Relaxed structures: Si4Ge3Sn

The amount of Bi in Si4Ge3Sn was varied, by putting it in place of one Ge atom (next to 2 Ge and 2 Si) in cells of 32 and 16 atoms. In each cell the atoms and the lattice relaxed.

Si4Ge3Sn (Pm), relaxed in PBE (GPAW):
{"group": "Pm", "cell": {"a": 6.639, "b": 4.027, "c": 7.004, "beta": 90.03}, "sites": [["Ge", "1a", 0.9341, 0, 0.1556], ["Ge", "1b", 0.0435, 0.5, 0.3355], ["Ge", "1b", 0.9363, 0.5, 0.678], ["Si", "1a", 0.0736, 0, 0.8328], ["Si", "1a", 0.4373, 0, 0.8323], ["Si", "1a", 0.5686, 0, 0.144], ["Si", "1b", 0.5649, 0.5, 0.6871], ["Sn", "1b", 0.4417, 0.5, 0.3348]]}

Bi substituting for Ge (next to 2 Ge and 2 Si) in Si4Ge3Sn (Pm), 8.33% Bi, relaxed in PBE (GPAW):
32
Lattice="-6.6651 0 7.0476 6.6818 0 7.0633 -6.6735 8.1351 -0.0078" pbc="T T T"
Si -3.747 4.067 1.182
Si 0.565 0 1.408
Si -2.899 2.034 2.186
Ge -0.428 2.061 2.303
Ge -7.101 6.074 2.295
Sn -3.661 2.049 4.688
Ge 0.266 2.034 4.715
Ge -6.407 6.101 4.708
Sn -3.752 6.064 4.675
Si -2.894 0 6.049
Ge -0.447 0 5.968
Si 3.582 0 6.034
Ge -0.44 4.045 5.979
Ge -7.113 4.09 5.971
Si -2.864 4.081 6.048
Si 0.481 0 8.241
Si -6.157 4.046 8.213
Si -3.739 4.068 8.238
Si 0.517 4.089 8.221
Si -3.706 0 8.273
Si 2.895 0 8.278
Si -9.561 6.087 9.248
Ge -7.096 6.073 9.248
Si -2.891 6.101 9.242
Si -2.888 2.048 9.256
Ge -0.422 2.062 9.256
Ge 0.378 2.233 11.616
Ge -6.295 5.903 11.609
Sn -3.744 2.071 11.731
Sn -3.653 6.086 11.744
Bi -0.404 0 13.001
Si -2.856 4.054 13.103

Bi substituting for Ge (next to 2 Ge and 2 Si) in Si4Ge3Sn (Pm), 16.7% Bi, relaxed in PBE (GPAW):
16
Lattice="-6.668 4.1033 -0.0122 6.668 4.1033 0.0122 -0.0128 -4.1033 -7.1404" pbc="T T T"
Si -3.707 0 -5.904
Si 0.465 0 -5.938
Si 2.88 0 -5.908
Si 0.567 4.103 -5.737
Ge -0.444 -2.047 -4.881
Ge -0.444 2.047 -4.881
Si 3.755 2.035 -4.914
Si -2.913 2.069 -4.926
Ge 0.322 2.247 -2.511
Ge 0.322 5.959 -2.511
Sn 2.972 2.043 -2.403
Sn -3.696 2.06 -2.415
Bi -0.384 0 -1.112
Ge -0.481 4.103 -1.061
Si -2.927 4.103 -1.014
Si 3.612 4.103 -1.007
